Relaxed structures: NiCu2Si

In NiCu2Si, every Cu atom was replaced by Zn, Ag or Au. Each began in the structure of NiCu2Si, and the atoms and the lattice relaxed within its symmetry.

NiZn2Si (I-4m2), relaxed in r2SCAN:
{"group": "I-4m2", "cell": {"a": 3.688, "c": 7.376}, "sites": [["Ni", "2b", 0, 0, 0.5], ["Si", "2c", 0, 0.5, 0.25], ["Zn", "2a", 0, 0, 0], ["Zn", "2d", 0, 0.5, 0.75]]}

NiAg2Si (I-4m2), unstable to distortion according to a learned potential, relaxed in r2SCAN (doubtful: it relaxed to a cell whose proportions differ from the given one's by over 8%):
{"group": "I-4m2", "cell": {"a": 4.074, "c": 6.948}, "sites": [["Ag", "2a", 0, 0, 0], ["Ag", "2d", 0, 0.5, 0.75], ["Ni", "2b", 0, 0, 0.5], ["Si", "2c", 0, 0.5, 0.25]]}

NiAu2Si (I-4m2), unstable to distortion according to a learned potential, relaxed in r2SCAN:
{"group": "I-4m2", "cell": {"a": 3.789, "c": 8.16}, "sites": [["Au", "2a", 0, 0, 0], ["Au", "2d", 0, 0.5, 0.75], ["Ni", "2b", 0, 0, 0.5], ["Si", "2c", 0, 0.5, 0.25]]}

NiZn2Si (I-4m2), held on the lattice of NiCu2Si, spin-polarized, relaxed in PBEsol:
{"group": "I-4m2", "cell": {"a": 3.581, "c": 6.9}, "sites": [["Ni", "2b", 0, 0, 0.5], ["Si", "2c", 0, 0.5, 0.25], ["Zn", "2a", 0, 0, 0], ["Zn", "2d", 0, 0.5, 0.75]]}

NiZn2Si (I-4m2), held on the lattice of NiCu2Si, spin-polarized, relaxed in r2SCAN:
{"group": "I-4m2", "cell": {"a": 3.613, "c": 6.825}, "sites": [["Ni", "2b", 0, 0, 0.5], ["Si", "2c", 0, 0.5, 0.25], ["Zn", "2a", 0, 0, 0], ["Zn", "2d", 0, 0.5, 0.75]]}
